K2V5O10 (P1)

The starting structure is that of Na2Ni5O10 (P-1), with Ni replaced by V, and Na replaced by K.

Method
VASP relaxed the atoms and the lattice in PBE+U, with PBE PAW potentials (O, K_sv, V_pv), a 520 eV cutoff, Gaussian smearing of 0.05 eV, U = 3.25 eV on V d and 5×4×4 k-points along the computed cell's own vectors. r2SCAN was run once at that geometry, with no U, from the same starting spins. The spins are collinear and spin–orbit coupling is left out, so no moment has an orbital part. An atom's moment is the part within a sphere round it, so the atoms' moments needn't add up to the cell's. In a test, such moments on V to Ni lay typically 0.2 to 0.4 μB from measured ordered moments. In a test, a search of spin orders like the one below ended with antiparallel spins for three in four known antiferromagnets, and with parallel ones for seven in eight ferromagnets.

Computing times, on virtual CPUs of a shared Intel Xeon server
Method | k-points | Work | Runs | Total CPU time
PBE+U (VASP) | 5×4×4 | 1 cell of 17 atoms, relaxed | 18 | 21 h
r2SCAN (VASP) | 5×4×4 | 1 cell of 17 atoms, fixed geometry | 1 | 1.9 h
A total includes any relaxation, mostly from another method's geometry, and further runs for band edges, spin states, other properties or references, whose cells and meshes can differ.

The PBE+U formation energy is against the pure elements, each relaxed by the same method but with no U on V. It includes the fitted corrections of Wang et al. (2021) that the Materials Project uses: −0.687 eV for each O and −1.700 eV for each V. In a test on known compounds, such values lay typically 0.05 eV per atom from measured enthalpies, and over 0.18 in one case of ten. It doesn't show whether the crystal is stable against other compounds.

Structure
The crystal is triclinic (P1). Its 17-atom cell in JSON:
{"lattice_angstrom": [[5.215, 0.0101, -0.1278], [-1.6996, 7.1766, -0.1977], [-0.9981, -3.7459, 6.8623]], "species": ["O", "O", "O", "O", "O", "O", "O", "O", "O", "O", "K", "K", "V", "V", "V", "V", "V"], "fractional": [[0.677, 0.5942, 0.436], [0.3385, 0.4248, 0.5823], [0.7184, 0.1984, 0.3673], [0.0584, 0.3737, 0.2172], [0.2918, 0.8015, 0.634], [0.9306, 0.6233, 0.7735], [0.1105, 0.999, 0.1596], [0.47, 0.1795, 0.0259], [0.8726, 0.9865, 0.8318], [0.5208, 0.8154, 0.9678], [0.6481, 0.2523, 0.7514], [0.3672, 0.7545, 0.2561], [0.5966, 0.7015, 0.694], [0.9997, 0.5005, 0.4971], [0.3991, 0.295, 0.3008], [0.8026, 0.0963, 0.1093], [0.1982, 0.9035, 0.8958]]}

Spin moments in μB, in the same order of atoms:
PBE+U: 0.00 −0.04 0.00 −0.03 0.00 0.02 0.01 0.03 −0.03 −0.02 0.00 0.00 1.00 1.83 −1.82 0.99 −0.98
r2SCAN: 0.00 −0.05 0.00 −0.04 0.00 0.03 0.02 0.04 −0.04 −0.03 0.00 0.00 1.00 1.65 −1.65 1.00 −0.99

Results
Property | Method and value
Net spin moment of the 17-atom cell | PBE+U gives 1.00 μB, r2SCAN gives 1.00 μB
Formation energy | PBE+U gives −2.453 eV/atom
Volume | PBE+U gives 14.79 Å³ per atom

In PBE+U the state given has antiparallel spins that don't cancel, and a gap at the computed k-points. Its spins started with sizes of 3 μB on V. The crystal was first relaxed from a start with parallel spins, and two other patterns of signs were then tried at that geometry. The lower lay 11 meV per atom of V below the first state, so it was relaxed in its turn and is the one given. The first had parallel spins, with a net moment of 7.00 μB for this cell. An order that wasn't tried may lie lower. The relaxation kept the symmetry of the atoms and their starting spins. Any distortions of under 0.02 Å were then averaged out. The crystal started in the space group P-1 and ended in P1. That change may belong to this one state at 0 K, and need not be seen in a sample.